Ag2CuO3 (C2/c)

The starting structure is that of AgO (C2/c), with 1/3 of the Ag replaced by Cu in one ordered arrangement.

VASP relaxed the cell in PBEsol, with PBE PAW potentials (O, Cu, Ag), a 520 eV cutoff, Gaussian smearing of 0.1 eV. A copy was also relaxed with the machine-learned potential MACE-MPA-0.

Computing times, on virtual CPUs of a shared server
Method | k-points | One run
PBEsol (VASP) | 8×8×6 | 3.1 min on 16 CPUs
MACE-MPA-0 | n/a | under 1 s on 1 CPU
One run is the wall time to compute the 12-atom cell from scratch, at fixed geometry with those k-points, plus any analysis of its bands, orbitals and charges, which differs between methods.

The density of states is a broadened average over interpolated bands, and can be 20% or more from the value at the Fermi level itself. The k-mesh alone can make changes of about 3% in the density of states, so its trend here is hardly resolved.

Monoclinic, C2/c (No. 15), with a = 11.512 Å, b = 4.556 Å, c = 6.740 Å, β = 118.0°
O 8f (0.1549, 0.717, 0.069), 4e (0, 0.699, 1/4)
Cu 4b (0, 1/2, 0)
Ag 8f (0.3348, 0.485, 0.165)

Formation energy (eV/atom): PBEsol gives −0.322, MACE-MPA-0 gives −0.393
Volume per atom (Å³): PBEsol gives 13.00, MACE-MPA-0 gives 13.55
Bulk modulus (GPa): MACE-MPA-0 gives 90
Density of states within 0.4 eV of E_F (states/eV per atom): PBEsol gives 0.49

It has no band gap in PBEsol, and the states at the Fermi level are mainly O p and Ag d.

At 0 K, MACE-MPA-0 finds no imaginary vibration at the zone centre.